Relaxed structures: CdHg2Te3

In CdHg2Te3, every Te atom was replaced by S or Se. Each began in the structure of CdHg2Te3, and the atoms and the lattice relaxed within its symmetry.

CdHg2Te3 (P3m1), relaxed in r2SCAN (our DFT code):
{"group": "P3m1", "cell": {"a": 4.647, "c": 11.366}, "sites": [["Cd", "1a", 0, 0, 0.0005], ["Hg", "1b", "1/3", "2/3", 0.6668], ["Hg", "1c", "2/3", "1/3", 0.3334], ["Te", "1a", 0, 0, 0.7503], ["Te", "1b", "1/3", "2/3", 0.4167], ["Te", "1c", "2/3", "1/3", 0.0823]]}

CdHg2Te3 (P3m1), relaxed in TM (VASP):
{"group": "P3m1", "cell": {"a": 4.614, "c": 11.281}, "sites": [["Cd", "1a", 0, 0, 0.0004], ["Hg", "1b", "1/3", "2/3", 0.6669], ["Hg", "1c", "2/3", "1/3", 0.3333], ["Te", "1a", 0, 0, 0.7503], ["Te", "1b", "1/3", "2/3", 0.4167], ["Te", "1c", "2/3", "1/3", 0.0823]]}

CdHg2Te3 (P3m1), relaxed in LDA (SIESTA):
{"group": "P3m1", "cell": {"a": 4.508, "c": 11.061}, "sites": [["Cd", "1a", 0, 0, 0.999], ["Hg", "1b", "1/3", "2/3", 0.6673], ["Hg", "1c", "2/3", "1/3", 0.3335], ["Te", "1a", 0, 0, 0.7495], ["Te", "1b", "1/3", "2/3", 0.4174], ["Te", "1c", "2/3", "1/3", 0.0834]]}

CdHg2S3 (P3m1), relaxed in r2SCAN (our DFT code):
{"group": "P3m1", "cell": {"a": 4.183, "c": 10.223}, "sites": [["Cd", "1a", 0, 0, 0.0012], ["Hg", "1b", "1/3", "2/3", 0.6675], ["Hg", "1c", "2/3", "1/3", 0.3322], ["S", "1a", 0, 0, 0.7518], ["S", "1b", "1/3", "2/3", 0.4166], ["S", "1c", "2/3", "1/3", 0.0807]]}

CdHg2S3 (P3m1), relaxed in LDA (SIESTA):
{"group": "P3m1", "cell": {"a": 4.084, "c": 9.903}, "sites": [["Cd", "1a", 0, 0, 0.001], ["Hg", "1b", "1/3", "2/3", 0.6694], ["Hg", "1c", "2/3", "1/3", 0.3333], ["S", "1a", 0, 0, 0.7497], ["S", "1b", "1/3", "2/3", 0.4164], ["S", "1c", "2/3", "1/3", 0.0801]]}

CdHg2Se3 (P3m1), relaxed in r2SCAN (our DFT code):
{"group": "P3m1", "cell": {"a": 4.364, "c": 10.668}, "sites": [["Cd", "1a", 0, 0, 0.0011], ["Hg", "1b", "1/3", "2/3", 0.6674], ["Hg", "1c", "2/3", "1/3", 0.3324], ["Se", "1a", 0, 0, 0.7515], ["Se", "1b", "1/3", "2/3", 0.4167], ["Se", "1c", "2/3", "1/3", 0.081]]}

CdHg2Se3 (P3m1), relaxed in TM (VASP):
{"group": "P3m1", "cell": {"a": 4.35, "c": 10.63}, "sites": [["Cd", "1a", 0, 0, 0.0011], ["Hg", "1b", "1/3", "2/3", 0.6675], ["Hg", "1c", "2/3", "1/3", 0.3322], ["Se", "1a", 0, 0, 0.7516], ["Se", "1b", "1/3", "2/3", 0.4167], ["Se", "1c", "2/3", "1/3", 0.0808]]}

CdHg2Se3 (P3m1), relaxed in LDA (SIESTA):
{"group": "P3m1", "cell": {"a": 4.267, "c": 10.364}, "sites": [["Cd", "1a", 0, 0, 0.0002], ["Hg", "1b", "1/3", "2/3", 0.6694], ["Hg", "1c", "2/3", "1/3", 0.3333], ["Se", "1a", 0, 0, 0.7495], ["Se", "1b", "1/3", "2/3", 0.4168], ["Se", "1c", "2/3", "1/3", 0.0807]]}
